Relaxed structures: BaPdS2

Films of BaPdS2 with (110) faces were cut to different thicknesses. Each has the bulk's composition, and bare surfaces. The in-plane lattice was held at the bulk's, and all atoms relaxed.

BaPdS2 (Cmcm), relaxed in PBEsol (GPAW):
{"group": "Cmcm", "cell": {"a": 6.711, "b": 10.635, "c": 5.59}, "sites": [["Ba", "4c", 0, 0.349, 0.75], ["Pd", "4a", 0, 0, 0], ["S", "8g", 0.2382, 0.0954, 0.75]]}

BaPdS2 (Cmcm), relaxed in AM05 (SIESTA):
{"group": "Cmcm", "cell": {"a": 6.755, "b": 10.655, "c": 5.638}, "sites": [["Ba", "4c", 0, 0.3485, 0.75], ["Pd", "4a", 0, 0, 0], ["S", "8g", 0.2377, 0.0947, 0.75]]}

The (110) surface of BaPdS2 (Cmcm), 5.7 Å film, relaxed in HSE06 (VASP):
8
Lattice="5.6957 0 0 0 6.3189 0 0 0 16.9492" pbc="T T F"
S 4.272 2.546 6.612
Ba 4.272 5.647 6.804
S 1.424 4.407 7.551
Pd 0 2.711 8.475
Pd 2.848 2.711 8.475
S 4.272 1.014 9.398
Ba 1.424 6.093 10.145
S 1.424 2.875 10.337

The (110) surface of BaPdS2 (Cmcm), 5.7 Å film, relaxed in PBEsol (GPAW):
8
Lattice="5.5892 0 0 0 6.2869 0 0 0 16.9492" pbc="T T F"
S 4.192 2.523 6.602
Ba 4.192 5.624 6.814
S 1.397 4.401 7.545
Pd 0 2.697 8.475
Pd 2.795 2.697 8.475
S 4.192 0.993 9.404
Ba 1.397 6.057 10.135
S 1.397 2.871 10.347

The (110) surface of BaPdS2 (Cmcm), 5.7 Å film, relaxed in r2SCAN (VASP):
8
Lattice="5.6535 0 0 0 6.3495 0 0 0 16.9492" pbc="T T F"
S 4.24 2.554 6.593
Ba 4.24 5.681 6.789
S 1.413 4.448 7.544
Pd 0 2.724 8.475
Pd 2.827 2.724 8.475
S 4.24 0.999 9.405
Ba 1.413 6.116 10.16
S 1.413 2.893 10.356

The (110) surface of BaPdS2 (Cmcm), 5.7 Å film, relaxed in AM05 (SIESTA):
8
Lattice="5.6378 0 0 0 6.3077 0 0 0 16.9492" pbc="T T F"
S 4.228 2.544 6.596
Ba 4.228 5.65 6.828
S 1.409 4.418 7.538
Pd 0 2.706 8.475
Pd 2.819 2.706 8.475
S 4.228 0.994 9.411
Ba 1.409 6.069 10.121
S 1.409 2.867 10.354

The (110) surface of BaPdS2 (Cmcm), 11.3 Å film, relaxed in HSE06 (VASP):
16
Lattice="5.6957 0 0 0 6.3189 0 0 0 22.6042" pbc="T T F"
S 4.272 2.563 6.547
Ba 4.272 5.639 6.772
S 1.424 4.419 7.526
Pd 0.01 2.687 8.38
Pd 2.838 2.687 8.38
S 4.272 1.039 9.269
S 1.424 2.724 10.297
Ba 1.424 5.85 10.434
Ba 4.272 2.282 12.17
S 4.272 5.408 12.307
S 1.424 0.774 13.335
Pd 2.858 5.445 14.224
Pd 5.686 5.445 14.224
S 4.272 3.713 15.078
Ba 1.424 2.492 15.832
S 1.424 5.569 16.058

The (110) surface of BaPdS2 (Cmcm), 11.3 Å film, relaxed in PBEsol (GPAW):
16
Lattice="5.5892 0 0 0 6.2869 0 0 0 22.6042" pbc="T T F"
S 4.192 2.496 6.571
Ba 4.192 5.573 6.816
S 1.397 4.371 7.555
Pd 0.007 2.641 8.418
Pd 2.788 2.641 8.418
S 4.192 0.971 9.316
S 1.397 2.699 10.341
Ba 1.397 5.807 10.442
Ba 4.192 2.284 12.163
S 4.192 5.392 12.263
S 1.397 0.833 13.289
Pd 2.802 5.449 14.186
Pd 5.582 5.449 14.186
S 4.192 3.72 15.049
Ba 1.397 2.517 15.788
S 1.397 5.594 16.033

The (110) surface of BaPdS2 (Cmcm), 11.3 Å film, relaxed in r2SCAN (VASP):
16
Lattice="5.6535 0 0 0 6.3495 0 0 0 22.6042" pbc="T T F"
S 4.24 2.555 6.521
Ba 4.24 5.656 6.752
S 1.413 4.44 7.515
Pd 0.007 2.689 8.376
Pd 2.819 2.689 8.376
S 4.24 1.009 9.273
S 1.413 2.741 10.312
Ba 1.413 5.876 10.433
Ba 4.24 2.295 12.172
S 4.24 5.43 12.292
S 1.413 0.813 13.332
Pd 2.834 5.482 14.228
Pd 5.646 5.482 14.228
S 4.24 3.731 15.089
Ba 1.413 2.515 15.853
S 1.413 5.616 16.084

The (110) surface of BaPdS2 (Cmcm), 11.3 Å film, relaxed in AM05 (SIESTA):
16
Lattice="5.6378 0 0 0 6.3077 0 0 0 22.6042" pbc="T T F"
S 4.228 2.53 6.554
Ba 4.228 5.608 6.82
S 1.409 4.405 7.539
Pd 0.008 2.666 8.408
Pd 2.811 2.666 8.408
S 4.228 0.997 9.31
S 1.409 2.712 10.335
Ba 1.409 5.827 10.431
Ba 4.228 2.29 12.173
S 4.228 5.406 12.269
S 1.409 0.812 13.294
Pd 2.827 5.451 14.196
Pd 5.63 5.451 14.196
S 4.228 3.712 15.065
Ba 1.409 2.51 15.784
S 1.409 5.587 16.05

The (110) surface of BaPdS2 (Cmcm), 17.0 Å film, relaxed in HSE06 (VASP):
24
Lattice="5.6957 0 0 0 6.3189 0 0 0 28.2591" pbc="T T F"
S 4.272 2.593 6.498
Ba 4.272 5.669 6.723
S 1.424 4.45 7.479
Pd 0.01 2.72 8.333
Pd 2.838 2.72 8.333
S 4.272 1.068 9.221
S 1.424 2.764 10.248
Ba 1.424 5.896 10.387
Ba 4.272 2.303 12.128
S 4.272 5.449 12.25
S 1.424 0.796 13.317
Pd 0 5.421 14.13
Pd 2.848 5.421 14.13
S 4.272 3.728 14.943
S 1.424 5.393 16.009
Ba 1.424 2.22 16.131
Ba 4.272 4.946 17.872
S 4.272 1.759 18.011
S 1.424 3.456 19.038
Pd 2.857 1.804 19.926
Pd 5.686 1.804 19.926
S 4.272 0.073 20.78
Ba 1.424 5.174 21.536
S 1.424 1.931 21.761

The (110) surface of BaPdS2 (Cmcm), 17.0 Å film, relaxed in PBEsol (GPAW):
24
Lattice="5.5892 0 0 0 6.2869 0 0 0 28.2591" pbc="T T F"
S 4.192 2.488 6.556
Ba 4.192 5.565 6.799
S 1.397 4.364 7.542
Pd 0.007 2.635 8.404
Pd 2.788 2.635 8.404
S 4.192 0.961 9.298
S 1.397 2.7 10.326
Ba 1.397 5.814 10.427
Ba 4.192 2.267 12.151
S 4.192 5.395 12.236
S 1.397 0.814 13.311
Pd 0 5.394 14.13
Pd 2.795 5.394 14.13
S 4.192 3.687 14.948
S 1.397 5.393 16.023
Ba 1.397 2.234 16.108
Ba 4.192 4.974 17.832
S 4.192 1.8 17.933
S 1.397 3.54 18.961
Pd 2.801 1.865 19.855
Pd 5.582 1.865 19.855
S 4.192 0.137 20.717
Ba 1.397 5.223 21.46
S 1.397 2.012 21.703

The (110) surface of BaPdS2 (Cmcm), 17.0 Å film, relaxed in r2SCAN (VASP):
24
Lattice="5.6535 0 0 0 6.3495 0 0 0 28.2591" pbc="T T F"
S 4.24 2.57 6.467
Ba 4.24 5.67 6.696
S 1.413 4.456 7.464
Pd 0.007 2.707 8.323
Pd 2.82 2.707 8.323
S 4.24 1.021 9.217
S 1.413 2.762 10.258
Ba 1.413 5.902 10.381
Ba 4.24 2.3 12.122
S 4.24 5.456 12.226
S 1.413 0.816 13.312
Pd 0 5.447 14.13
Pd 2.827 5.447 14.13
S 4.24 3.729 14.947
S 1.413 5.439 16.033
Ba 1.413 2.245 16.137
Ba 4.24 4.993 17.878
S 4.24 1.783 18.001
S 1.413 3.524 19.042
Pd 2.834 1.839 19.936
Pd 5.646 1.839 19.936
S 4.24 0.089 20.796
Ba 1.413 5.225 21.563
S 1.413 1.975 21.792

The (110) surface of BaPdS2 (Cmcm), 17.0 Å film, relaxed in AM05 (SIESTA):
24
Lattice="5.6378 0 0 0 6.3077 0 0 0 28.2591" pbc="T T F"
S 4.228 2.543 6.525
Ba 4.228 5.619 6.789
S 1.409 4.419 7.514
Pd 0.007 2.681 8.38
Pd 2.812 2.681 8.38
S 4.228 1.006 9.278
S 1.409 2.729 10.305
Ba 1.409 5.849 10.407
Ba 4.228 2.286 12.15
S 4.228 5.423 12.232
S 1.409 0.812 13.306
Pd 0 5.412 14.13
Pd 2.819 5.412 14.13
S 4.228 3.704 14.953
S 1.409 5.4 16.027
Ba 1.409 2.229 16.109
Ba 4.228 4.974 17.852
S 4.228 1.786 17.954
S 1.409 3.509 18.981
Pd 2.826 1.835 19.88
Pd 5.631 1.835 19.88
S 4.228 0.097 20.745
Ba 1.409 5.204 21.471
S 1.409 1.972 21.734
